Computed properties of Mg8AuAl2 (Immm)

The starting structure is a calculated one from the Alexandria database (agm003531743).

Our DFT code relaxed the cell in r2SCAN, with our DFT code's soft PAW datasets, plane waves to 500 eV, Gaussian smearing of 0.1 eV. A copy was also relaxed with PBEsol (our DFT code), the machine-learned potential MACE-MPA-0 and BEEF-vdW (VASP).

Computing times, on virtual CPUs of a shared Intel Xeon server
Method | k-points | One run
r2SCAN (our DFT code) | 7×7×7 | 2.5 min on 1 CPU
r2SCAN (VASP) | 7×7×7 | not given
PBEsol (our DFT code) | 7×7×7 | 85 s on 1 CPU
BEEF-vdW (VASP) | 7×7×7 | not given
OFR2 (VASP) | 7×7×7 | not given
r2SCAN+rVV10 (VASP) | 7×7×7 | not given
HSE06 (our DFT code) | 7×7×7 | 72 s on 12 CPUs
MACE-MPA-0 | n/a | under 1 s on 1 CPU
One run is the wall time to compute the 11-atom cell from scratch, at fixed geometry with those k-points, plus any analysis of its bands, orbitals and charges, which differs between methods.

BEEF-vdW is a GGA with nonlocal correlation for dispersion forces, fitted with surface chemistry in mind. The density of states is a broadened average over interpolated bands, and can be 20% or more from the value at the Fermi level itself.

The crystal is orthorhombic (Immm). Its primitive cell in extended XYZ format, in Å:
11
Lattice="-4.8049 0 0 0 6.5789 0 -2.4025 3.2894 -7.145" pbc="T T T"
Mg 0 1.673 0
Mg 0 4.906 0
Mg -2.402 3.289 -4.588
Mg -4.805 6.579 -2.557
Mg -2.402 4.841 -2.038
Mg -4.805 5.028 -5.107
Mg -2.402 1.738 -2.038
Mg -4.805 8.13 -5.107
Al -4.805 3.289 -2.594
Al -2.402 6.579 -4.551
Au -2.402 0 0

Property | r2SCAN | PBEsol | MACE-MPA-0 | BEEF-vdW
Formation energy (eV/atom) | −0.123 | −0.112 | −0.110 | −0.095
Volume per atom (Å³) | 20.53 | 20.49 | 20.94 | 21.00
Bulk modulus (GPa) | n/a | 48 | n/a | n/a
Density of states within 0.4 eV of E_F (states/eV per atom) | 0.31 | 0.35 | n/a | 0.35
Shear modulus (GPa) | n/a | 17 | n/a | n/a
Debye temperature from elasticity (K) | n/a | 279 | n/a | n/a

It has no band gap in r2SCAN. It has none in HSE06 either. The force field EAM has no result, as it relaxes the parent to another structure.

At 0 K, PBEsol finds no imaginary vibration at the zone centre, though MACE-MPA-0 finds almost no stiffness against one strain.